Relaxed structures: VCo2Si

Films of VCo2Si with (110) faces were cut to different thicknesses. Each has the bulk's composition, and bare surfaces. The in-plane lattice was held at the bulk's, and all atoms relaxed.

VCo2Si (Fm-3m), spin-polarized, relaxed in PBE (Quantum ESPRESSO):
{"group": "Fm-3m", "cell": {"a": 5.669}, "sites": [["Co", "8c", 0.25, 0.25, 0.25], ["Si", "4b", 0, 0, 0.5], ["V", "4a", 0, 0, 0]]}

The (110) surface of VCo2Si (Fm-3m), 4.0 Å film, spin-polarized, relaxed in PBE (Quantum ESPRESSO):
8
Lattice="4.0095 0 0 0 5.6704 0 0 0 15.0047" pbc="T T F"
Si 2.005 0 6.493
V 2.005 2.835 6.533
Co 0 1.352 6.624
Co 0 4.318 6.624
Co 2.005 1.483 8.381
Co 2.005 4.187 8.381
V 0 0 8.471
Si 0 2.835 8.512

The (110) surface of VCo2Si (Fm-3m), 6.0 Å film, spin-polarized, relaxed in PBE (Quantum ESPRESSO):
12
Lattice="4.0095 0 0 0 5.6704 0 0 0 17.0093" pbc="T T F"
Si 2.005 0 6.529
V 2.005 2.835 6.468
Co 0 1.415 6.653
Co 0 4.256 6.653
V 0 0 8.505
Co 2.005 1.524 8.505
Si 0 2.835 8.505
Co 2.005 4.147 8.505
Co 0 1.415 10.356
Co 0 4.256 10.356
Si 2.005 0 10.48
V 2.005 2.835 10.541

The (110) surface of VCo2Si (Fm-3m), 8.0 Å film, spin-polarized, relaxed in PBE (Quantum ESPRESSO):
16
Lattice="4.0095 0 0 0 5.6704 0 0 0 19.014" pbc="T T F"
Si 2.005 0 6.497
V 2.005 2.835 6.462
Co 0 1.416 6.656
Co 0 4.255 6.656
V 0 0 8.471
Co 2.005 1.437 8.506
Si 0 2.835 8.519
Co 2.005 4.233 8.506
Si 2.005 0 10.495
Co 0 1.398 10.508
V 2.005 2.835 10.544
Co 0 4.273 10.508
Co 2.005 1.42 12.358
Co 2.005 4.251 12.358
Si 0 2.835 12.517
V 0 0 12.552
